Computed properties of Ca2Ag4Zn3Ga (P-4m2)

Ca2Ag4Zn3Ga was derived from Ca2Au4Zn3Ga (P-4m2) by replacing Au by Ag.

Method
Structure relaxed by r2SCAN in the program VASP. Relaxed separately: PBEsol (VASP) and the machine-learned potential MACE-MPA-0.

Computing times, on virtual CPUs of a shared Intel Xeon server
Method | k-points | One run
r2SCAN (VASP) | 7×7×3 | not given
r2SCAN (GPAW) | 7×7×3 | 9.8 min on 8 CPUs
PBEsol (VASP) | 7×7×3 | not given
TASK (VASP) | 7×7×3 | not given
MACE-MPA-0 | n/a | under 1 s on 1 CPU
One run is the wall time to compute the 10-atom cell from scratch, at fixed geometry with those k-points, plus any analysis of its bands, orbitals and charges, which differs between methods.

In a related crystal, the density of states at E_F still moved on a denser k-mesh. The density of states is a broadened average over interpolated bands, and can be 20% or more from the value at the Fermi level itself.

Structure
data_Ca2Ag4Zn3Ga
_symmetry_space_group_name_H-M 'P-4m2'
_symmetry_Int_Tables_number 115
_cell_length_a 4.174
_cell_length_b 4.174
_cell_length_c 11.605
_cell_angle_alpha 90
_cell_angle_beta 90
_cell_angle_gamma 90
loop_
_atom_site_label
_atom_site_fract_x
_atom_site_fract_y
_atom_site_fract_z
Ca1 0 0.5 0.2555
Zn1 0.5 0.5 0.5
Zn2 0.5 0 0.1393
Ga1 0 0 0.5
Ag1 0 0 0
Ag2 0.5 0.5 0
Ag3 0.5 0 0.3593

Properties
Property | Method and value
Formation energy (eV/atom) | r2SCAN gives −0.217, PBEsol gives −0.216, MACE-MPA-0 gives −0.222
Volume per atom (Å³) | r2SCAN gives 20.22, PBEsol gives 19.67, MACE-MPA-0 gives 20.98
Bulk modulus (GPa) | MACE-MPA-0 gives 49
Density of states at E_F (states/eV per atom) | r2SCAN gives 0.40, PBEsol gives 0.41

It has no band gap in r2SCAN.

Stability
At 0 K, MACE-MPA-0 finds no imaginary vibration in a supercell of 40 atoms.